Relaxed structures: Y2Re4SiGeC2

Biaxial strain was applied to Y2Re4SiGeC2 in the (001) plane. Positive strain is tensile. Indices refer to the conventional cell of the ordered crystal (Amm2). The atoms and the rest of the lattice relaxed, so that the only stress is the imposed one.

Y2Re4SiGeC2 (Amm2), -1.6% biaxial strain in the (001) plane, relaxed in PBEsol (VASP):
{"group": "Amm2", "cell": {"a": 7.198, "b": 3.873, "c": 10.985}, "sites": [["C", "4c", 0.249, 0, 0.9999], ["Ge", "2b", 0.5, 0, 0.7367], ["Re", "4c", 0.1838, 0, 0.8284], ["Re", "4c", 0.3065, 0, 0.1718], ["Si", "2a", 0, 0, 0.2633], ["Y", "2a", 0, 0, 0.5422], ["Y", "2b", 0.5, 0, 0.4577]]}

Y2Re4SiGeC2 (Amm2), -0.8% biaxial strain in the (001) plane, relaxed in PBEsol (VASP):
{"group": "Amm2", "cell": {"a": 7.256, "b": 3.905, "c": 10.904}, "sites": [["C", "4c", 0.2489, 0, 0.9999], ["Ge", "2b", 0.5, 0, 0.7364], ["Re", "4c", 0.1836, 0, 0.8273], ["Re", "4c", 0.3064, 0, 0.1729], ["Si", "2a", 0, 0, 0.2634], ["Y", "2a", 0, 0, 0.5419], ["Y", "2b", 0.5, 0, 0.4579]]}

Y2Re4SiGeC2 (Amm2), +0.8% biaxial strain in the (001) plane, relaxed in PBEsol (VASP):
{"group": "Amm2", "cell": {"a": 7.373, "b": 3.968, "c": 10.753}, "sites": [["C", "4c", 0.2488, 0, 0], ["Ge", "2b", 0.5, 0, 0.7358], ["Re", "4c", 0.1834, 0, 0.8253], ["Re", "4c", 0.3059, 0, 0.1752], ["Si", "2a", 0, 0, 0.2635], ["Y", "2a", 0, 0, 0.5414], ["Y", "2b", 0.5, 0, 0.4583]]}

Y2Re4SiGeC2 (Amm2), +1.6% biaxial strain in the (001) plane, relaxed in PBEsol (VASP):
{"group": "Amm2", "cell": {"a": 7.432, "b": 3.999, "c": 10.682}, "sites": [["C", "4c", 0.2486, 0, 0], ["Ge", "2b", 0.5, 0, 0.7355], ["Re", "4c", 0.1833, 0, 0.8244], ["Re", "4c", 0.3054, 0, 0.1763], ["Si", "2a", 0, 0, 0.2634], ["Y", "2a", 0, 0, 0.5411], ["Y", "2b", 0.5, 0, 0.4584]]}

Y2Re4SiGeC2 (Amm2), +1.6% biaxial strain in the (001) plane, other dimensions held, relaxed in PBEsol (VASP):
{"group": "Amm2", "cell": {"a": 7.432, "b": 3.999, "c": 10.827}, "sites": [["C", "4c", 0.2484, 0, 0.0001], ["Ge", "2b", 0.5, 0, 0.7347], ["Re", "4c", 0.1837, 0, 0.8256], ["Re", "4c", 0.3049, 0, 0.1751], ["Si", "2a", 0, 0, 0.2642], ["Y", "2a", 0, 0, 0.5416], ["Y", "2b", 0.5, 0, 0.4579]]}
